Relaxed structures: Zr2CN

Films of Zr2CN with (10-10) faces were cut to different thicknesses. Each has the bulk's composition, and bare surfaces. The in-plane lattice was held at the bulk's, and all atoms relaxed.

The (10-10) surface of Zr2CN (P-3m1), 5.6 Å film, relaxed in PBE (Quantum ESPRESSO):
8
Lattice="3.2363 0 0 0 5.5626 0 0 0 17.674" pbc="T T F"
Zr 0 1.376 6.751
C 1.618 2.721 7.383
N 1.618 5.553 7.468
Zr 0 4.168 8.212
Zr 1.618 1.395 9.462
N 0 0.009 10.206
C 0 2.841 10.291
Zr 1.618 4.186 10.923

The (10-10) surface of Zr2CN (P-3m1), 8.4 Å film, relaxed in PBE (Quantum ESPRESSO):
12
Lattice="3.2363 0 0 0 5.5626 0 0 0 20.4783" pbc="T T F"
Zr 0 1.356 6.732
C 1.618 2.716 7.359
N 1.618 5.528 7.482
Zr 0 4.137 8.254
Zr 1.618 1.391 9.376
N 0 0 10.239
C 0 2.781 10.239
Zr 1.618 4.171 11.102
Zr 0 1.425 12.224
N 1.618 0.034 12.996
C 1.618 2.846 13.119
Zr 0 4.206 13.746

The (10-10) surface of Zr2CN (P-3m1), 11.2 Å film, relaxed in PBE (Quantum ESPRESSO):
16
Lattice="3.2363 0 0 0 5.5626 0 0 0 23.2827" pbc="T T F"
Zr 0 1.331 6.734
C 1.618 2.696 7.352
N 1.618 5.505 7.491
Zr 0 4.11 8.258
Zr 1.618 1.371 9.358
C 0 2.789 10.23
N 0 5.548 10.257
Zr 1.618 4.145 11.147
Zr 0 1.417 12.136
N 1.618 0.015 13.025
C 1.618 2.774 13.052
Zr 0 4.192 13.925
Zr 1.618 1.452 15.025
N 0 0.058 15.792
C 0 2.866 15.93
Zr 1.618 4.231 16.549
